Relaxed structures: InGa2As3

The amount of C in InGa2As3 was varied, by putting it in place of one As atom (site 3 of 4) in cells of 24 and 12 atoms. In each cell the atoms and the lattice relaxed.

InGa2As3 (Pmm2), relaxed in vdW-DF2 (SIESTA):
{"group": "Pmm2", "cell": {"a": 4.307, "b": 12.959, "c": 6.096}, "sites": [["As", "1a", 0, 0, 0.2626], ["As", "1d", 0.5, 0.5, 0.7606], ["As", "2g", 0, 0.3428, 0.261], ["As", "2h", 0.5, 0.1691, 0.7255], ["Ga", "1b", 0, 0.5, 0.0045], ["Ga", "1c", 0.5, 0, 0.4978], ["Ga", "2h", 0.5, 0.3397, 0.5017], ["In", "2g", 0, 0.1707, 0.999]]}

C substituting for As (site 3 of 4) in InGa2As3 (Pmm2), 8.33% C, relaxed in r2SCAN (VASP):
{"group": "Amm2", "cell": {"a": 12.144, "b": 8.037, "c": 11.495}, "sites": [["As", "2b", 0.5, 0, 0.3653], ["As", "4c", 0.172, 0, 0.3887], ["As", "4c", 0.1794, 0, 0.89], ["As", "4d", 0, 0.2494, 0.1169], ["As", "8f", 0.3532, 0.2478, 0.12], ["C", "2b", 0.5, 0, 0.8724], ["Ga", "2a", 0, 0, 0.4983], ["Ga", "2a", 0, 0, 0.996], ["Ga", "4c", 0.3451, 0, 0.5017], ["Ga", "4c", 0.369, 0, 0.9852], ["Ga", "4e", 0.5, 0.2108, 0.7693], ["In", "8f", 0.1758, 0.2499, 0.7461]]}

C substituting for As (site 3 of 4) in InGa2As3 (Pmm2), 8.33% C, relaxed in PBEsol (VASP):
{"group": "Amm2", "cell": {"a": 12.111, "b": 8.017, "c": 11.463}, "sites": [["As", "2b", 0.5, 0, 0.3639], ["As", "4c", 0.1723, 0, 0.3885], ["As", "4c", 0.1801, 0, 0.8906], ["As", "4d", 0, 0.2496, 0.1172], ["As", "8f", 0.3539, 0.2475, 0.12], ["C", "2b", 0.5, 0, 0.8725], ["Ga", "2a", 0, 0, 0.4981], ["Ga", "2a", 0, 0, 0.9959], ["Ga", "4c", 0.3455, 0, 0.5015], ["Ga", "4c", 0.3698, 0, 0.9852], ["Ga", "4e", 0.5, 0.2095, 0.77], ["In", "8f", 0.1762, 0.2496, 0.7459]]}

C substituting for As (site 3 of 4) in InGa2As3 (Pmm2), 8.33% C, relaxed in vdW-DF2 (SIESTA):
{"group": "Amm2", "cell": {"a": 12.727, "b": 8.45, "c": 12.053}, "sites": [["As", "2b", 0.5, 0, 0.3662], ["As", "4c", 0.1718, 0, 0.3872], ["As", "4c", 0.1789, 0, 0.888], ["As", "4d", 0, 0.2498, 0.1165], ["As", "8f", 0.3521, 0.2488, 0.1206], ["C", "2b", 0.5, 0, 0.8733], ["Ga", "2a", 0, 0, 0.4983], ["Ga", "2a", 0, 0, 0.9965], ["Ga", "4c", 0.345, 0, 0.502], ["Ga", "4c", 0.3687, 0, 0.9851], ["Ga", "4e", 0.5, 0.2098, 0.7695], ["In", "8f", 0.1749, 0.25, 0.7467]]}

C substituting for As (site 3 of 4) in InGa2As3 (Pmm2), 16.7% C, relaxed in r2SCAN (VASP):
12
Lattice="-3.8652 0 0 0 0 -5.7157 0 -12.1001 0" pbc="T T T"
In 0 -9.925 -5.595
In 0 -2.175 -5.595
As 0 -7.732 -4.25
As 0 -4.368 -4.25
As 0 0 -4.189
Ga -1.933 0 -2.752
Ga -1.933 -7.595 -2.714
Ga -1.933 -4.505 -2.714
As -1.933 -9.903 -1.619
As -1.933 -2.197 -1.619
C -1.933 -6.05 -1.406
Ga 0 -6.05 -0.447

C substituting for As (site 3 of 4) in InGa2As3 (Pmm2), 16.7% C, relaxed in PBEsol (VASP):
12
Lattice="-3.819 0 0 0 0 -5.7273 0 -12.0883 0" pbc="T T T"
In 0 -9.909 -5.588
In 0 -2.18 -5.588
As 0 -7.703 -4.266
As 0 -4.386 -4.266
As 0 0 -4.2
Ga -1.909 -7.572 -2.717
Ga -1.909 -4.516 -2.717
Ga -1.909 0 -2.742
As -1.909 -9.88 -1.636
As -1.909 -2.208 -1.636
C -1.909 -6.044 -1.406
Ga 0 -6.044 -0.466

C substituting for As (site 3 of 4) in InGa2As3 (Pmm2), 16.7% C, relaxed in vdW-DF2 (SIESTA):
12
Lattice="-4.073 0 0 0 0 -5.9884 0 -12.7132 0" pbc="T T T"
In 0 -10.448 -5.865
In 0 -2.265 -5.865
As 0 -8.146 -4.463
As 0 -4.567 -4.463
As 0 0 -4.368
Ga -2.036 -7.986 -2.857
Ga -2.036 -4.727 -2.857
Ga -2.036 0 -2.872
As -2.036 -10.411 -1.666
As -2.036 -2.302 -1.666
C -2.036 -6.357 -1.518
Ga 0 -6.357 -0.468
